Relaxed structures: Nb3CrAl2C2

One point defect at a time was put into Nb3CrAl2C2: C vacancy (next to 6 Nb); Al vacancy (12-fold site); Al-on-Nb antisite (site 3 of 3). The perfect cell has 32 atoms. Its lattice was held, and the atoms relaxed.

A neutral C vacancy (next to 6 Nb) in Nb3CrAl2C2 (P3m1), 32-atom cell, relaxed in r2SCAN:
{"group": "P3m1", "cell": {"a": 6.104, "c": 13.562}, "sites": [["Al", "1b", "1/3", "2/3", 0.1675], ["Al", "1c", "2/3", "1/3", 0.6865], ["Al", "3d", 0.1678, 0.3355, 0.6879], ["Al", "3d", 0.3347, 0.1673, 0.1664], ["C", "1a", 0, 0, 0.904], ["C", "3d", 0.0002, 0.5001, 0.9041], ["C", "3d", 0.5, 0, 0.4269], ["Cr", "1b", "1/3", "2/3", 0.8364], ["Cr", "3d", 0.3332, 0.1666, 0.8355], ["Nb", "1b", "1/3", "2/3", 0.5176], ["Nb", "1c", "2/3", "1/3", 0.3355], ["Nb", "1c", "2/3", "1/3", 0.9993], ["Nb", "3d", 0.1667, 0.3335, 0.9999], ["Nb", "3d", 0.1668, 0.3336, 0.3325], ["Nb", "3d", 0.3342, 0.1671, 0.5215]]}

A neutral C vacancy (next to 6 Nb) in Nb3CrAl2C2 (P3m1), 32-atom cell, relaxed in PBEsol:
{"group": "P3m1", "cell": {"a": 6.078, "c": 13.476}, "sites": [["Al", "1b", "1/3", "2/3", 0.168], ["Al", "1c", "2/3", "1/3", 0.6859], ["Al", "3d", 0.1673, 0.3345, 0.6877], ["Al", "3d", 0.3338, 0.1669, 0.1666], ["C", "1a", 0, 0, 0.9045], ["C", "3d", 0.0001, 0.5, 0.9043], ["C", "3d", 0.5, 0, 0.4268], ["Cr", "1b", "1/3", "2/3", 0.8365], ["Cr", "3d", 0.333, 0.1665, 0.8357], ["Nb", "1b", "1/3", "2/3", 0.5174], ["Nb", "1c", "2/3", "1/3", 0.3356], ["Nb", "1c", "2/3", "1/3", 0.999], ["Nb", "3d", 0.1665, 0.333, 0.3332], ["Nb", "3d", 0.1668, 0.3336, 0.9996], ["Nb", "3d", 0.3335, 0.1667, 0.5206]]}

A neutral Al vacancy (12-fold site) in Nb3CrAl2C2 (P3m1), 32-atom cell, relaxed in r2SCAN:
{"group": "P3m1", "cell": {"a": 6.104, "c": 13.562}, "sites": [["Al", "1b", "1/3", "2/3", 0.6876], ["Al", "3d", 0.3342, 0.1671, 0.6877], ["Al", "3d", 0.5042, 0.0083, 0.1666], ["C", "1c", "2/3", "1/3", 0.4214], ["C", "1c", "2/3", "1/3", 0.9106], ["C", "3d", 0.1672, 0.3344, 0.4251], ["C", "3d", 0.1674, 0.3349, 0.9052], ["Cr", "1a", 0, 0, 0.8365], ["Cr", "3d", 0.5005, 0.0009, 0.8383], ["Nb", "1a", 0, 0, 0.5193], ["Nb", "1b", "1/3", "2/3", 0.0017], ["Nb", "1b", "1/3", "2/3", 0.3309], ["Nb", "3d", 0.3277, 0.1638, 0.0012], ["Nb", "3d", 0.3295, 0.1647, 0.3318], ["Nb", "3d", 0.5004, 0.0007, 0.5182]]}

A neutral Al vacancy (12-fold site) in Nb3CrAl2C2 (P3m1), 32-atom cell, relaxed in PBEsol:
{"group": "P3m1", "cell": {"a": 6.078, "c": 13.476}, "sites": [["Al", "1b", "1/3", "2/3", 0.6874], ["Al", "3d", 0.3336, 0.1668, 0.6876], ["Al", "3d", 0.5029, 0.0057, 0.1667], ["C", "1c", "2/3", "1/3", 0.4216], ["C", "1c", "2/3", "1/3", 0.9106], ["C", "3d", 0.1671, 0.3341, 0.425], ["C", "3d", 0.1672, 0.3344, 0.9056], ["Cr", "1a", 0, 0, 0.8371], ["Cr", "3d", 0.5005, 0.001, 0.8383], ["Nb", "1a", 0, 0, 0.5185], ["Nb", "1b", "1/3", "2/3", 0.0009], ["Nb", "1b", "1/3", "2/3", 0.3318], ["Nb", "3d", 0.3286, 0.1643, 0.0009], ["Nb", "3d", 0.3302, 0.1651, 0.3322], ["Nb", "3d", 0.5003, 0.0006, 0.5177]]}

A neutral Al-on-Nb antisite (site 3 of 3) in Nb3CrAl2C2 (P3m1), 32-atom cell, relaxed in r2SCAN:
{"group": "P3m1", "cell": {"a": 6.104, "c": 13.562}, "sites": [["Al", "1a", 0, 0, 0.167], ["Al", "1a", 0, 0, 0.5157], ["Al", "1b", "1/3", "2/3", 0.686], ["Al", "3d", 0.327, 0.1635, 0.6878], ["Al", "3d", 0.5009, 0.0018, 0.1671], ["C", "1c", "2/3", "1/3", 0.4276], ["C", "1c", "2/3", "1/3", 0.9039], ["C", "3d", 0.1655, 0.3309, 0.4281], ["C", "3d", 0.1667, 0.3334, 0.9044], ["Cr", "1a", 0, 0, 0.836], ["Cr", "3d", 0.001, 0.5005, 0.8362], ["Nb", "1b", "1/3", "2/3", 0.0003], ["Nb", "1b", "1/3", "2/3", 0.3319], ["Nb", "3d", 0.005, 0.5025, 0.5184], ["Nb", "3d", 0.3331, 0.1665, 0.3342], ["Nb", "3d", 0.3336, 0.1668, 0]]}

A neutral Al-on-Nb antisite (site 3 of 3) in Nb3CrAl2C2 (P3m1), 32-atom cell, relaxed in PBEsol:
{"group": "P3m1", "cell": {"a": 6.078, "c": 13.476}, "sites": [["Al", "1a", 0, 0, 0.1669], ["Al", "1a", 0, 0, 0.5162], ["Al", "1b", "1/3", "2/3", 0.686], ["Al", "3d", 0.3287, 0.1644, 0.6881], ["Al", "3d", 0.5008, 0.0015, 0.167], ["C", "1c", "2/3", "1/3", 0.4275], ["C", "1c", "2/3", "1/3", 0.9043], ["C", "3d", 0.1655, 0.3309, 0.4277], ["C", "3d", 0.1667, 0.3333, 0.9047], ["Cr", "1a", 0, 0, 0.8362], ["Cr", "3d", 0.0012, 0.5006, 0.8364], ["Nb", "1b", "1/3", "2/3", 0.3324], ["Nb", "1b", "1/3", "2/3", 0], ["Nb", "3d", 0.0047, 0.5023, 0.5179], ["Nb", "3d", 0.3331, 0.1666, 0.3344], ["Nb", "3d", 0.3336, 0.1668, 0.9997]]}
